Relaxed structures: TaVS5

Shear strain was applied to TaVS5 between [100] and [010]. The strain is the decrease of the right angle between them, in hundredths of a radian. Indices refer to the conventional cell of the ordered crystal (Pmm2). Only the atoms relaxed in the strained cells.

TaVS5 (Pmm2), relaxed in PBE+D3(BJ) (VASP):
{"group": "Pmm2", "cell": {"a": 4.221, "b": 4.708, "c": 8.384}, "sites": [["S", "1a", 0, 0, 0.1248], ["S", "1a", 0, 0, 0.5227], ["S", "1b", 0, 0.5, 0.8545], ["S", "1c", 0.5, 0, 0.8319], ["S", "1d", 0.5, 0.5, 0.269], ["Ta", "1b", 0, 0.5, 0.1338], ["V", "1a", 0, 0, 0.7634]]}

TaVS5 (Pmm2), +0.75% shear strain between [100] and [010], relaxed in PBE+D3(BJ) (VASP):
{"group": "P2", "cell": {"a": 4.22, "b": 8.386, "c": 4.708, "beta": 90.43}, "sites": [["S", "1a", 0, 0.8545, 0], ["S", "1b", 0, 0.1248, 0.5], ["S", "1b", 0, 0.5227, 0.5], ["S", "1c", 0.5, 0.2689, 0], ["S", "1d", 0.5, 0.8319, 0.5], ["Ta", "1a", 0, 0.1338, 0], ["V", "1b", 0, 0.7634, 0.5]]}

TaVS5 (Pmm2), +1.5% shear strain between [100] and [010], relaxed in PBE+D3(BJ) (VASP):
{"group": "P2", "cell": {"a": 4.221, "b": 8.386, "c": 4.708, "beta": 90.86}, "sites": [["S", "1a", 0, 0.8545, 0], ["S", "1b", 0, 0.1248, 0.5], ["S", "1b", 0, 0.5227, 0.5], ["S", "1c", 0.5, 0.2689, 0], ["S", "1d", 0.5, 0.8319, 0.5], ["Ta", "1a", 0, 0.1338, 0], ["V", "1b", 0, 0.7634, 0.5]]}

TaVS5 (Pmm2), +2.25% shear strain between [100] and [010], relaxed in PBE+D3(BJ) (VASP):
{"group": "P2", "cell": {"a": 4.221, "b": 8.386, "c": 4.708, "beta": 91.29}, "sites": [["S", "1a", 0, 0.8545, 0], ["S", "1b", 0, 0.1248, 0.5], ["S", "1b", 0, 0.5227, 0.5], ["S", "1c", 0.5, 0.269, 0], ["S", "1d", 0.5, 0.8319, 0.5], ["Ta", "1a", 0, 0.1338, 0], ["V", "1b", 0, 0.7633, 0.5]]}
